Relaxed structures: KInF3

In KInF3, a fraction x of the K atoms was replaced by Cs. Every composition used one cell of 10 atoms with 2 of these sites, and the atoms and the lattice relaxed.

KInF3 (R-3), relaxed in N12 (VASP):
{"group": "R-3", "cell": {"a": 6.496, "c": 15.295}, "sites": [["F", "18f", 0.0333, 0.2736, 0.0805], ["In", "3a", 0, 0, 0], ["In", "3b", 0, 0, 0.5], ["K", "6c", 0, 0, 0.2314]]}

KInF3 (R-3), relaxed in HSE06 (VASP):
{"group": "R-3", "cell": {"a": 6.573, "c": 15.399}, "sites": [["F", "18f", 0.0321, 0.2715, 0.0803], ["In", "3a", 0, 0, 0], ["In", "3b", 0, 0, 0.5], ["K", "6c", 0, 0, 0.2316]]}

KInF3 (R-3), relaxed in vdW-DF (SIESTA):
{"group": "R-3", "cell": {"a": 6.718, "c": 15.517}, "sites": [["F", "18f", 0.0317, 0.2745, 0.0813], ["In", "3a", 0, 0, 0], ["In", "3b", 0, 0, 0.5], ["K", "6c", 0, 0, 0.2348]]}

CsKIn2F6 (R3), relaxed in PBEsol (GPAW):
{"group": "R3", "cell": {"a": 6.581, "c": 15.512}, "sites": [["Cs", "3a", 0, 0, 0.2502], ["F", "9b", 0.0455, 0.2816, 0.0761], ["F", "9b", 0.1344, 0.7523, 0.5839], ["In", "3a", 0, 0, 0], ["In", "3a", 0, 0, 0.5004], ["K", "3a", 0, 0, 0.7695]]}

CsKIn2F6 (R3), relaxed in N12 (VASP):
{"group": "R3", "cell": {"a": 6.609, "c": 15.647}, "sites": [["Cs", "3a", 0, 0, 0.2499], ["F", "9b", 0.0429, 0.2784, 0.0748], ["F", "9b", 0.1338, 0.7481, 0.5846], ["In", "3a", 0, 0, 0.5013], ["In", "3a", 0, 0, 0.9998], ["K", "3a", 0, 0, 0.771]]}

CsKIn2F6 (R3), relaxed in HSE06 (VASP):
{"group": "R3", "cell": {"a": 6.686, "c": 15.792}, "sites": [["Cs", "3a", 0, 0, 0.2499], ["F", "9b", 0.0413, 0.2761, 0.0743], ["F", "9b", 0.1339, 0.7463, 0.5848], ["In", "3a", 0, 0, 0.5019], ["In", "3a", 0, 0, 0.9997], ["K", "3a", 0, 0, 0.7709]]}

CsKIn2F6 (R3), relaxed in vdW-DF (SIESTA):
{"group": "R3", "cell": {"a": 6.822, "c": 15.973}, "sites": [["Cs", "3a", 0, 0, 0.2509], ["F", "9b", 0.0403, 0.2794, 0.0755], ["F", "9b", 0.1298, 0.7437, 0.5838], ["In", "3a", 0, 0, 0.0001], ["In", "3a", 0, 0, 0.5019], ["K", "3a", 0, 0, 0.7692]]}

CsInF3 (R-3), relaxed in N12 (VASP):
{"group": "R-3", "cell": {"a": 6.669, "c": 16.105}, "sites": [["Cs", "6c", 0, 0, 0.2491], ["F", "18f", 0.0418, 0.4835, 0.7413], ["In", "3a", 0, 0, 0], ["In", "3b", 0, 0, 0.5]]}

CsInF3 (R-3), relaxed in HSE06 (VASP):
{"group": "R-3", "cell": {"a": 6.745, "c": 16.263}, "sites": [["Cs", "6c", 0, 0, 0.249], ["F", "18f", 0.0438, 0.4834, 0.7409], ["In", "3a", 0, 0, 0], ["In", "3b", 0, 0, 0.5]]}
